Hexagonal MnMoCN from first principles

The starting structure is that of MnMoN2 (P6_3/mmc), with half of the N replaced by C in one ordered arrangement.

PBEsol: plane-wave DFT (VASP), gave the structure
SevenNet-0: machine-learned potential, relaxed for itself

Computing times, on virtual CPUs of a shared server
Method | k-points | One run
PBEsol (VASP) | 16×16×4 | 4.4 min on 2 CPUs
SevenNet-0 | n/a | under 1 s on 1 CPU
One run is the wall time to compute the 8-atom cell from scratch, at fixed geometry with those k-points, plus any analysis of its bands, orbitals and charges, which differs between methods.

The density of states is a broadened average over interpolated bands, and can be 20% or more from the value at the Fermi level itself. The formation energy's elemental references include diamond-cubic C and antiferromagnetic fcc Mn. Bulk MnMoCN was computed with parallel spins. At its relaxed geometry under PBEsol, the lower of two antiparallel starts ends within 15 meV per magnetic atom, so the true order is left open.

Method | Formation energy (eV/atom) | Spin moment per atom (μB) | Volume per atom (Å³) | Density of states at E_F (states/eV per atom)
PBEsol | −0.285 | 0.42 | 9.13 | 0.74
SevenNet-0 | −0.139 | n/a | 9.64 | n/a

It has no band gap in PBEsol, and the states at the Fermi level are mainly Mn d. Local-orbital PBE in the program CP2K disagrees on the spin moment per atom, giving 0.58 μB.

At 0 K, SevenNet-0 finds it unstable, with imaginary vibration at the zone centre (down to 45i cm⁻¹).

The crystal is hexagonal (P-6m2). Its primitive cell in JSON:
{"lattice_angstrom": [[0.0, 2.4519, 1.4156], [0.0, -2.4519, 1.4156], [10.5258, 0.0, 0.0]], "species": ["C", "C", "N", "N", "Mn", "Mn", "Mo", "Mo"], "fractional": [[0.3333, 0.6667, 0.1368], [0.3333, 0.6667, 0.8632], [0.6667, 0.3333, 0.6266], [0.6667, 0.3333, 0.3734], [0.0, 0.0, 0.7509], [0.0, 0.0, 0.2491], [0.0, 0.0, 0.5], [0.0, 0.0, 0.0]]}